Relaxed structures: MgCdSeTe

The amount of Zn in MgCdSeTe was varied, by putting it in place of one Cd atom in cells of 64, 32 and 16 atoms. In each cell the atoms and the lattice relaxed.

MgCdSeTe (R3m), relaxed in LDA (GPAW):
{"group": "R3m", "cell": {"a": 4.357, "c": 21.223}, "sites": [["Cd", "3a", 0, 0, 0.5128], ["Mg", "3a", 0, 0, 0.9996], ["Se", "3a", 0, 0, 0.6356], ["Te", "3a", 0, 0, 0.1298]]}

MgCdSeTe (R3m), relaxed in r2SCAN+rVV10 (VASP):
{"group": "R3m", "cell": {"a": 4.409, "c": 21.655}, "sites": [["Cd", "3a", 0, 0, 0.4866], ["Mg", "3a", 0, 0, 0.0003], ["Se", "3a", 0, 0, 0.364], ["Te", "3a", 0, 0, 0.8713]]}

Zn substituting for Cd in MgCdSeTe (R3m), 6.25% Zn, relaxed in HSE06 (our DFT code):
{"group": "R3m", "cell": {"a": 17.702, "c": 21.706}, "sites": [["Cd", "9b", 0.0833, 0.1667, 0.9302], ["Cd", "9b", 0.1664, 0.0832, 0.5962], ["Cd", "9b", 0.1667, 0.3334, 0.5963], ["Cd", "18c", 0.0854, 0.4184, 0.9295], ["Mg", "3a", 0, 0, 0.7502], ["Mg", "9b", 0.0828, 0.1656, 0.4151], ["Mg", "9b", 0.1657, 0.0829, 0.0853], ["Mg", "9b", 0.1667, 0.3335, 0.0835], ["Mg", "18c", 0.0001, 0.2502, 0.7502], ["Se", "3a", 0, 0, 0.3782], ["Se", "9b", 0.0833, 0.1666, 0.0527], ["Se", "9b", 0.1667, 0.0833, 0.7188], ["Se", "9b", 0.1671, 0.3342, 0.7192], ["Se", "18c", 0.0834, 0.4167, 0.0521], ["Te", "3a", 0, 0, 0.8792], ["Te", "9b", 0.0832, 0.1665, 0.5446], ["Te", "9b", 0.1581, 0.0791, 0.2151], ["Te", "9b", 0.1667, 0.3334, 0.2123], ["Te", "18c", 0.0009, 0.2511, 0.8792], ["Zn", "3a", 0, 0, 0.2632]]}

Zn substituting for Cd in MgCdSeTe (R3m), 6.25% Zn, relaxed in PBEsol (our DFT code):
{"group": "R3m", "cell": {"a": 17.604, "c": 21.476}, "sites": [["Cd", "9b", 0.0001, 0.5001, 0.7371], ["Cd", "9b", 0.0832, 0.1664, 0.4038], ["Cd", "9b", 0.1667, 0.0833, 0.0698], ["Cd", "18c", 0.0004, 0.2481, 0.7372], ["Mg", "3a", 0, 0, 0.2504], ["Mg", "9b", 0.0001, 0.5001, 0.2504], ["Mg", "9b", 0.0829, 0.1658, 0.9151], ["Mg", "9b", 0.1655, 0.0827, 0.5855], ["Mg", "18c", 0.0833, 0.4165, 0.9171], ["Se", "3a", 0, 0, 0.6222], ["Se", "9b", 0.0009, 0.5005, 0.6141], ["Se", "9b", "1/12", 0.1667, 0.2811], ["Se", "9b", 0.1666, 0.0833, 0.9472], ["Se", "18c", 0, 0.2499, 0.6144], ["Te", "3a", 0, 0, 0.1204], ["Te", "9b", 0, 0.5, 0.1205], ["Te", "9b", 0.0788, 0.1576, 0.7843], ["Te", "9b", 0.1665, 0.0833, 0.4549], ["Te", "18c", 0.0831, 0.4155, 0.7869], ["Zn", "3a", 0, 0, 0.7368]]}

Zn substituting for Cd in MgCdSeTe (R3m), 6.25% Zn, relaxed in r2SCAN (our DFT code):
{"group": "R3m", "cell": {"a": 17.683, "c": 21.692}, "sites": [["Cd", "9b", 0, 0.5, 0.0131], ["Cd", "9b", 0.0833, 0.1666, 0.6804], ["Cd", "9b", 0.1663, 0.0832, 0.3464], ["Cd", "18c", 0.0856, 0.4185, 0.6797], ["Mg", "3a", 0, 0, 0.5], ["Mg", "9b", 0.0827, 0.1655, 0.1647], ["Mg", "9b", 0.1657, 0.0829, 0.8352], ["Mg", "9b", 0.1667, 0.3335, 0.8333], ["Mg", "18c", 0.0001, 0.2502, 0.5], ["Se", "3a", 0, 0, 0.1276], ["Se", "9b", 0.0833, 0.1666, 0.8029], ["Se", "9b", 0.1666, 0.0833, 0.4689], ["Se", "9b", 0.1671, 0.3343, 0.4694], ["Se", "18c", 0.0834, 0.4167, 0.8023], ["Te", "3a", 0, 0, 0.6291], ["Te", "9b", 0.0832, 0.1664, 0.2944], ["Te", "9b", 0.1577, 0.0788, 0.9652], ["Te", "9b", 0.1667, 0.3334, 0.9623], ["Te", "18c", 0.0009, 0.2511, 0.6292], ["Zn", "3a", 0, 0, 0.0131]]}

Zn substituting for Cd in MgCdSeTe (R3m), 12.5% Zn, relaxed in HSE06 (our DFT code):
{"group": "R3m", "cell": {"a": 8.836, "c": 43.29}, "sites": [["Cd", "3a", 0, 0, 0.7568], ["Cd", "9b", 0.1669, 0.3337, 0.0899], ["Cd", "9b", 0.1675, 0.335, 0.5896], ["Mg", "3a", 0, 0, 0], ["Mg", "3a", 0, 0, 0.5001], ["Mg", "9b", 0.0017, 0.5009, 0.9992], ["Mg", "9b", 0.1674, 0.3348, 0.8344], ["Se", "3a", 0, 0, 0.3141], ["Se", "3a", 0, 0, 0.8186], ["Se", "9b", 0.0002, 0.5001, 0.818], ["Se", "9b", 0.1668, 0.3337, 0.651], ["Te", "3a", 0, 0, 0.0645], ["Te", "3a", 0, 0, 0.5644], ["Te", "9b", 0.0003, 0.5001, 0.064], ["Te", "9b", 0.1738, 0.3475, 0.8993], ["Zn", "3a", 0, 0, 0.2565]]}

Zn substituting for Cd in MgCdSeTe (R3m), 12.5% Zn, relaxed in PBEsol (our DFT code):
{"group": "R3m", "cell": {"a": 8.786, "c": 42.83}, "sites": [["Cd", "3a", 0, 0, 0.7568], ["Cd", "9b", 0.1668, 0.3337, 0.0899], ["Cd", "9b", 0.1676, 0.3352, 0.5895], ["Mg", "3a", 0, 0, 0.4997], ["Mg", "3a", 0, 0, 0.9997], ["Mg", "9b", 0.002, 0.501, 0.9989], ["Mg", "9b", 0.1673, 0.3347, 0.8342], ["Se", "3a", 0, 0, 0.3139], ["Se", "3a", 0, 0, 0.8187], ["Se", "9b", 0.0003, 0.5001, 0.818], ["Se", "9b", 0.1668, 0.3336, 0.6511], ["Te", "3a", 0, 0, 0.0648], ["Te", "3a", 0, 0, 0.5646], ["Te", "9b", 0.0003, 0.5001, 0.0643], ["Te", "9b", 0.1741, 0.3483, 0.8996], ["Zn", "3a", 0, 0, 0.2564]]}

Zn substituting for Cd in MgCdSeTe (R3m), 12.5% Zn, relaxed in r2SCAN (our DFT code):
{"group": "R3m", "cell": {"a": 8.826, "c": 43.253}, "sites": [["Cd", "3a", 0, 0, 0.2431], ["Cd", "9b", 0.0005, 0.5002, 0.2433], ["Cd", "9b", 0.0018, 0.5009, 0.7437], ["Mg", "3a", 0, 0, 0.0001], ["Mg", "3a", 0, 0, 0.5], ["Mg", "9b", 0.0015, 0.5008, 0.499], ["Mg", "9b", 0.1676, 0.3353, 0.3344], ["Se", "3a", 0, 0, 0.1812], ["Se", "3a", 0, 0, 0.6862], ["Se", "9b", 0.0003, 0.5002, 0.6822], ["Se", "9b", 0.1668, 0.3336, 0.5153], ["Te", "3a", 0, 0, 0.4356], ["Te", "3a", 0, 0, 0.9355], ["Te", "9b", 0.0151, 0.5075, 0.4339], ["Te", "9b", 0.1668, 0.3336, 0.2694], ["Zn", "3a", 0, 0, 0.7435]]}

Zn substituting for Cd in MgCdSeTe (R3m), 25% Zn, relaxed in HSE06 (our DFT code):
{"group": "R3m", "cell": {"a": 8.804, "c": 21.532}, "sites": [["Cd", "9b", 0.1677, 0.3353, 0.3207], ["Mg", "3a", 0, 0, 0.5], ["Mg", "9b", 0.0005, 0.5003, 0.4998], ["Se", "3a", 0, 0, 0.8704], ["Se", "9b", 0.1667, 0.3334, 0.1974], ["Te", "3a", 0, 0, 0.371], ["Te", "9b", 0.1735, 0.3469, 0.7022], ["Zn", "3a", 0, 0, 0.987]]}

Zn substituting for Cd in MgCdSeTe (R3m), 25% Zn, relaxed in PBEsol (our DFT code):
{"group": "R3m", "cell": {"a": 8.753, "c": 21.311}, "sites": [["Cd", "9b", 0.1677, 0.3355, 0.8207], ["Mg", "3a", 0, 0, 0.0006], ["Mg", "9b", 0.001, 0.5005, 0.0002], ["Se", "3a", 0, 0, 0.3709], ["Se", "9b", 0, 0.5, 0.364], ["Te", "3a", 0, 0, 0.8706], ["Te", "9b", 0.1739, 0.3477, 0.2016], ["Zn", "3a", 0, 0, 0.4871]]}

Zn substituting for Cd in MgCdSeTe (R3m), 25% Zn, relaxed in r2SCAN (our DFT code):
{"group": "R3m", "cell": {"a": 8.793, "c": 21.503}, "sites": [["Cd", "9b", 0.1678, 0.3355, 0.8205], ["Mg", "3a", 0, 0, 0.0001], ["Mg", "9b", 0.0007, 0.5004, 0.0001], ["Se", "3a", 0, 0, 0.3708], ["Se", "9b", 0.1667, 0.3334, 0.6972], ["Te", "3a", 0, 0, 0.871], ["Te", "9b", 0.1738, 0.3477, 0.2021], ["Zn", "3a", 0, 0, 0.4872]]}

Zn substituting for Cd in MgCdSeTe (R3m), 25% Zn, relaxed in LDA (GPAW):
{"group": "R3m", "cell": {"a": 8.646, "c": 21.022}, "sites": [["Cd", "9b", 0.1677, 0.3354, 0.8209], ["Mg", "3a", 0, 0, 0.0007], ["Mg", "9b", 0.0012, 0.5006, 0.0001], ["Se", "3a", 0, 0, 0.3711], ["Se", "9b", 0.0001, 0.5001, 0.364], ["Te", "3a", 0, 0, 0.8704], ["Te", "9b", 0.1738, 0.3476, 0.2013], ["Zn", "3a", 0, 0, 0.4874]]}

Zn substituting for Cd in MgCdSeTe (R3m), 25% Zn, relaxed in r2SCAN+rVV10 (VASP):
{"group": "R3m", "cell": {"a": 8.754, "c": 21.402}, "sites": [["Cd", "9b", 0.1679, 0.3357, 0.8205], ["Mg", "3a", 0, 0, 0.0005], ["Mg", "9b", 0.0006, 0.5003, 0.0002], ["Se", "3a", 0, 0, 0.3703], ["Se", "9b", 0.1667, 0.3334, 0.6969], ["Te", "3a", 0, 0, 0.8713], ["Te", "9b", 0.1741, 0.3483, 0.2024], ["Zn", "3a", 0, 0, 0.4866]]}
